Relaxed structures: Co2ZrSi2

In Co2ZrSi2, one Co atom in 10 was replaced by Mn, Ni or Ru. All runs used one cell of 25 atoms, in which the atoms and the lattice relaxed.

Mn substituting for Co in Co2ZrSi2 (I4/mmm), 1 in 10, relaxed in PBEsol (VASP):
{"group": "I-4", "cell": {"a": 8.335, "c": 9.526}, "sites": [["Co", "2d", 0, 0.5, 0.75], ["Co", "8g", 0.1008, 0.7992, 0.7512], ["Co", "8g", 0.101, 0.8024, 0.2494], ["Mn", "2c", 0, 0.5, 0.25], ["Si", "4e", 0, 0, 0.1227], ["Si", "8g", 0.0989, 0.2993, 0.6232], ["Si", "8g", 0.1001, 0.2986, 0.3765], ["Zr", "2b", 0, 0, 0.5], ["Zr", "8g", 0.0995, 0.3015, 0.0009]]}

Ni substituting for Co in Co2ZrSi2 (I4/mmm), 1 in 10, relaxed in PBEsol (VASP):
{"group": "I-4", "cell": {"a": 8.281, "c": 9.609}, "sites": [["Co", "2d", 0, 0.5, 0.75], ["Co", "8g", 0.0998, 0.7991, 0.2494], ["Co", "8g", 0.1, 0.8001, 0.7503], ["Ni", "2c", 0, 0.5, 0.25], ["Si", "4e", 0, 0, 0.1222], ["Si", "8g", 0.1, 0.2999, 0.6225], ["Si", "8g", 0.1005, 0.2982, 0.3795], ["Zr", "2b", 0, 0, 0.5], ["Zr", "8g", 0.1001, 0.2996, 0.9992]]}

Ru substituting for Co in Co2ZrSi2 (I4/mmm), 1 in 10, relaxed in PBEsol (VASP):
{"group": "I-4", "cell": {"a": 8.357, "c": 9.581}, "sites": [["Co", "2d", 0, 0.5, 0.75], ["Co", "8g", 0.0993, 0.7988, 0.7518], ["Co", "8g", 0.1012, 0.8036, 0.2495], ["Ru", "2c", 0, 0.5, 0.25], ["Si", "4e", 0, 0, 0.1222], ["Si", "8g", 0.0992, 0.2997, 0.6233], ["Si", "8g", 0.103, 0.293, 0.3786], ["Zr", "2b", 0, 0, 0.5], ["Zr", "8g", 0.0993, 0.3005, 0.9997]]}
